Relaxed structures: K2Ga3

The amount of Hg in K2Ga3 was varied, by putting it in place of one Ga atom (4-fold site) in cells of 50, 20 and 10 atoms. In each cell the atoms and the lattice relaxed.

K2Ga3 (I4/mmm), relaxed in LDA (our DFT code):
{"group": "I4/mmm", "cell": {"a": 5.985, "c": 14.161}, "sites": [["Ga", "4e", 0, 0, 0.1419], ["Ga", "8i", 0, 0.2953, 0], ["K", "4d", 0, 0.5, 0.25], ["K", "4e", 0, 0, 0.3905]]}

K2Ga3 (I4/mmm), relaxed in revPBE+D3(BJ) (VASP):
{"group": "I4/mmm", "cell": {"a": 6.119, "c": 14.423}, "sites": [["Ga", "4e", 0, 0, 0.143], ["Ga", "8i", 0, 0.2953, 0], ["K", "4d", 0, 0.5, 0.25], ["K", "4e", 0, 0, 0.3891]]}

Hg substituting for Ga (4-fold site) in K2Ga3 (I4/mmm), 3.33% Hg, relaxed in LDA (our DFT code):
{"group": "I4", "cell": {"a": 13.38, "c": 14.213}, "sites": [["Ga", "2a", 0, 0, 0.5408], ["Ga", "8c", 0.0189, 0.7593, 0.9014], ["Ga", "8c", 0.0403, 0.4184, 0.8989], ["Ga", "8c", 0.0596, 0.8813, 0.401], ["Ga", "8c", 0.0987, 0.3002, 0.041], ["Ga", "8c", 0.1008, 0.3008, 0.7601], ["Ga", "8c", 0.1406, 0.7186, 0.4034], ["Ga", "8c", 0.1589, 0.1821, 0.8992], ["Hg", "2a", 0, 0, 0.2459], ["K", "2a", 0, 0, 0.0075], ["K", "2a", 0, 0, 0.7903], ["K", "4b", 0, 0.5, 0.1501], ["K", "8c", 0.098, 0.2969, 0.2902], ["K", "8c", 0.0988, 0.2978, 0.5095], ["K", "8c", 0.1002, 0.7986, 0.6524], ["K", "8c", 0.1016, 0.799, 0.1468]]}

Hg substituting for Ga (4-fold site) in K2Ga3 (I4/mmm), 8.33% Hg, relaxed in LDA (our DFT code):
{"group": "Amm2", "cell": {"a": 8.487, "b": 8.492, "c": 14.244}, "sites": [["Ga", "2a", 0, 0, 0.1415], ["Ga", "2a", 0, 0, 0.8653], ["Ga", "2b", 0.5, 0, 0.6376], ["Ga", "8f", 0.1488, 0.1487, 0.0038], ["Ga", "8f", 0.351, 0.149, 0.5], ["Hg", "2b", 0.5, 0, 0.3465], ["K", "2a", 0, 0, 0.3905], ["K", "2a", 0, 0, 0.6092], ["K", "2b", 0.5, 0, 0.1077], ["K", "2b", 0.5, 0, 0.8894], ["K", "8f", 0.2481, 0.2484, 0.7492]]}

Hg substituting for Ga (4-fold site) in K2Ga3 (I4/mmm), 16.7% Hg, relaxed in LDA (our DFT code):
10
Lattice="0 6.0666 0 6.0666 0 0 3.0333 3.0333 -7.0752" pbc="T T T"
K 6.067 6.067 -5.505
Hg 3.033 3.033 -4.988
K 6.067 3.033 -3.529
K 3.033 6.067 -3.529
Ga 6.067 6.067 -1.942
K 3.033 3.033 -1.544
Ga 6.067 1.815 -0.047
Ga 6.067 4.251 -0.047
Ga 1.815 6.067 -0.047
Ga 4.251 6.067 -0.047

Hg substituting for Ga (4-fold site) in K2Ga3 (I4/mmm), 16.7% Hg, relaxed in revPBE+D3(BJ) (VASP):
10
Lattice="0 6.1934 0 6.1934 0 0 3.0967 3.0967 -7.2583" pbc="T T T"
K 6.193 6.193 -5.625
Hg 3.097 3.097 -5.067
K 6.193 3.097 -3.611
K 3.097 6.193 -3.611
Ga 6.193 6.193 -2.033
K 3.097 3.097 -1.574
Ga 6.193 1.853 -0.063
Ga 6.193 4.34 -0.063
Ga 1.853 6.193 -0.063
Ga 4.34 6.193 -0.063
